Relaxed structures: BaAg2Se2

Biaxial strain was applied to BaAg2Se2 in the (001) plane. Positive strain is tensile. The atoms and the rest of the lattice relaxed, so that the only stress is the imposed one.

BaAg2Se2 (I4/mmm), relaxed in PBE (GPAW):
{"group": "I4/mmm", "cell": {"a": 4.244, "c": 14.156}, "sites": [["Ag", "4d", 0, 0.5, 0.25], ["Ba", "2a", 0, 0, 0], ["Se", "4e", 0, 0, 0.3784]]}

BaAg2Se2 (I4/mmm), relaxed in PBE+D4 (VASP):
{"group": "I4/mmm", "cell": {"a": 4.166, "c": 13.99}, "sites": [["Ag", "4d", 0, 0.5, 0.25], ["Ba", "2a", 0, 0, 0], ["Se", "4e", 0, 0, 0.3798]]}

BaAg2Se2 (I4/mmm), -2% biaxial strain in the (001) plane, relaxed in PBE (GPAW):
{"group": "I4/mmm", "cell": {"a": 4.159, "c": 14.407}, "sites": [["Ag", "4d", 0, 0.5, 0.25], ["Ba", "2a", 0, 0, 0], ["Se", "4e", 0, 0, 0.3793]]}

BaAg2Se2 (I4/mmm), -1% biaxial strain in the (001) plane, relaxed in PBE (GPAW):
{"group": "I4/mmm", "cell": {"a": 4.202, "c": 14.281}, "sites": [["Ag", "4d", 0, 0.5, 0.25], ["Ba", "2a", 0, 0, 0], ["Se", "4e", 0, 0, 0.3789]]}

BaAg2Se2 (I4/mmm), +1% biaxial strain in the (001) plane, relaxed in PBE (GPAW):
{"group": "I4/mmm", "cell": {"a": 4.286, "c": 14.034}, "sites": [["Ag", "4d", 0, 0.5, 0.25], ["Ba", "2a", 0, 0, 0], ["Se", "4e", 0, 0, 0.3779]]}

BaAg2Se2 (I4/mmm), +2% biaxial strain in the (001) plane, relaxed in PBE (GPAW):
{"group": "I4/mmm", "cell": {"a": 4.329, "c": 13.912}, "sites": [["Ag", "4d", 0, 0.5, 0.25], ["Ba", "2a", 0, 0, 0], ["Se", "4e", 0, 0, 0.3773]]}

BaAg2Se2 (I4/mmm), +2% biaxial strain in the (001) plane, relaxed in PBE+D4 (VASP):
{"group": "I4/mmm", "cell": {"a": 4.249, "c": 13.748}, "sites": [["Ag", "4d", 0, 0.5, 0.25], ["Ba", "2a", 0, 0, 0], ["Se", "4e", 0, 0, 0.3788]]}

BaAg2Se2 (I4/mmm), +2% biaxial strain in the (001) plane, relaxed in r2SCAN (VASP):
{"group": "I4/mmm", "cell": {"a": 4.279, "c": 13.99}, "sites": [["Ag", "4d", 0, 0.5, 0.25], ["Ba", "2a", 0, 0, 0], ["Se", "4e", 0, 0, 0.3767]]}

BaAg2Se2 (I4/mmm), +2% biaxial strain in the (001) plane, other dimensions held, relaxed in PBE (GPAW):
{"group": "I4/mmm", "cell": {"a": 4.329, "c": 14.156}, "sites": [["Ag", "4d", 0, 0.5, 0.25], ["Ba", "2a", 0, 0, 0], ["Se", "4e", 0, 0, 0.3769]]}
